Trigonal CdHgMn2Te4 from first principles

CdHgMn2Te4 was built from CdHgZn2Te4 (P3m1; itself made from CdTe by substitution) by replacing Zn by Mn.

Structure relaxed by HSE06 in our DFT code. Also run on that structure: PBEsol+SOC (VASP). Relaxed separately: r2SCAN (our DFT code).

Computing times, on virtual CPUs of a shared AMD EPYC server
Method | k-points | One run
HSE06 (our DFT code) | 4×4×1 | 74 s on 2 CPUs
r2SCAN (our DFT code) | 9×9×3 | 1.8 min on 2 CPUs
PBEsol+SOC (VASP) | 9×9×3 | not given
SCAN (VASP) | 9×9×3 | not given
TASK (VASP) | 9×9×3 | not given
PBEsol+DMFT (w2dynamics) | 8×8×2 | not given
One run is the wall time to compute the 8-atom cell from scratch, at fixed geometry with those k-points, plus any analysis of its bands, orbitals and charges, which differs between methods. Semilocal runs correct the energies, forces and stresses of HSE06 (our DFT code) for a coarse k-mesh, and a single run's time leaves them out. DMFT's k-points and times are for primitive cells, which can have fewer atoms, and one run covers its bands and all the iterations of its loop.

The formation energy's elemental references include antiferromagnetic fcc Mn. The HSE06 k-mesh is coarse, which can put its gap about 0.05 eV off. The density of states is a broadened average over interpolated bands, and can be 20% or more from the value at the Fermi level itself. Bulk CdHgMn2Te4 was computed with parallel spins. At its relaxed geometry under PBEsol, the lower of two antiparallel starts ends about 135 meV per magnetic atom lower, so the moment, gap and stability given are not the ground state's.

Property | Method and value
Band gap (eV) | HSE06 gives 1.02, r2SCAN gives 0.47, PBEsol+SOC gives 0.00
Formation energy (eV/atom) | HSE06 gives −0.574, r2SCAN gives −0.466
Spin moment per atom (μB) | HSE06 gives 1.25, r2SCAN gives 1.25, PBEsol+SOC gives 1.25
Volume per atom (Å³) | HSE06 gives 34.14, r2SCAN gives 33.80
Density of states at E_F (states/eV per atom) | PBEsol+SOC gives 0.05

Local-orbital LDA in the program CP2K disagrees on the formation energy, giving −0.048 eV/atom. PBEsol in our DFT code disagrees on the formation energy, giving −0.054 eV/atom. Dynamical mean-field theory (PBEsol+DMFT in w2dynamics; U = 6 eV and J = 0.76 eV on Mn d; a static U of 2 eV on Te p) describes the paramagnet at 600 K. Such results depend on U and J, and a gap is typically 0.6 eV off. The paramagnet is an insulator, whose gap is set by a wide band with few states. It has a gap of about 0.7 eV and unscreened d moments of up to 4.8 μB.

At 0 K, HSE06 finds no imaginary vibration at the zone centre.

Trigonal, P3m1 (No. 156), with a = 4.594 Å, c = 14.942 Å
Mn 1b (1/3, 2/3, 0.5013), 1c (2/3, 1/3, 0.7457)
Cd 1b (1/3, 2/3, 0.9976)
Te 1b (1/3, 2/3, 0.1881), 1c (2/3, 1/3, 0.4444), 1b (1/3, 2/3, 0.6876), 1c (2/3, 1/3, 0.9313)
Hg 1c (2/3, 1/3, 0.2539)